Ag4TeSeS6 (P1)

Ag4TeSeS6 was derived from Ag2TeS3 (Cc) by replacing 50% of the Te by Se in an ordered pattern.

VASP relaxed the cell in HSE06, with PBE PAW potentials (S, Se, Ag, Te_GW), a 450 eV cutoff, Gaussian smearing of 0.02 eV, 25% exact exchange screened at 0.2 1/Å, and energies, forces and stresses corrected to twice the k-points along each axis by r2SCAN's change. A copy was also relaxed with r2SCAN (VASP).

Computing times, on virtual CPUs of a shared AMD EPYC server
Method | k-points | One run
HSE06 (VASP) | 3×3×2 | 6.4 min on 16 CPUs
r2SCAN (VASP) | 5×5×4 | 3.9 min on 6 CPUs
MS1 (VASP) | 5×5×4 | 10 min on 2 CPUs
TPSS (VASP) | 5×5×4 | 16 min on 2 CPUs
DD-r2SCANH (VASP) | 3×3×2 | 3.7 min on 16 CPUs
One run is the wall time to compute the 12-atom cell from scratch, at fixed geometry with those k-points, plus any analysis of its bands, orbitals and charges, which differs between methods. One run of DD-r2SCANH (VASP) leaves out the run for its permittivity. Semilocal runs correct the energies, forces and stresses of HSE06 (VASP) for a coarse k-mesh, and a single run's time leaves them out.

Spin-orbit coupling is left out of the properties listed below, though the crystal holds Te. The formation energy's elemental references include the S8 molecule. The HSE06 k-mesh is coarse, which can put its gap about 0.05 eV off.

data_Ag4TeSeS6
_symmetry_space_group_name_H-M 'P1'
_symmetry_Int_Tables_number 1
_cell_length_a 6.651
_cell_length_b 6.697
_cell_length_c 7.984
_cell_angle_alpha 101.33
_cell_angle_beta 101.23
_cell_angle_gamma 119.42
loop_
_atom_site_label
_atom_site_fract_x
_atom_site_fract_y
_atom_site_fract_z
S1 0.3411 0.8793 0.8843
S2 0.397 0.8413 0.3835
S3 0.0394 0.1042 0.3141
S4 0.5942 0.5446 0.8241
S5 0.7652 0.5012 0.3557
S6 0.0163 0.2824 0.8588
Ag1 0.0351 0.9415 0.9918
Ag2 0.4403 0.5312 0.4942
Ag3 0.8259 0.245 0.5347
Ag4 0.7417 0.3208 0.0323
Se1 0.3894 0.6197 0.9836
Te1 0.1257 0.8999 0.497

At 0 K, the machine-learned potential PET-MAD-S 1.6 finds no imaginary vibration in a supercell of 48 atoms.

Property | Method and value
Band gap (eV) | HSE06 gives 2.49, r2SCAN gives 1.50
Formation energy (eV/atom) | HSE06 gives −0.047, r2SCAN gives −0.058
Volume per atom (Å³) | HSE06 gives 23.79, r2SCAN gives 23.01

In HSE06 the gap is direct; the valence edge is mainly S p and Ag d.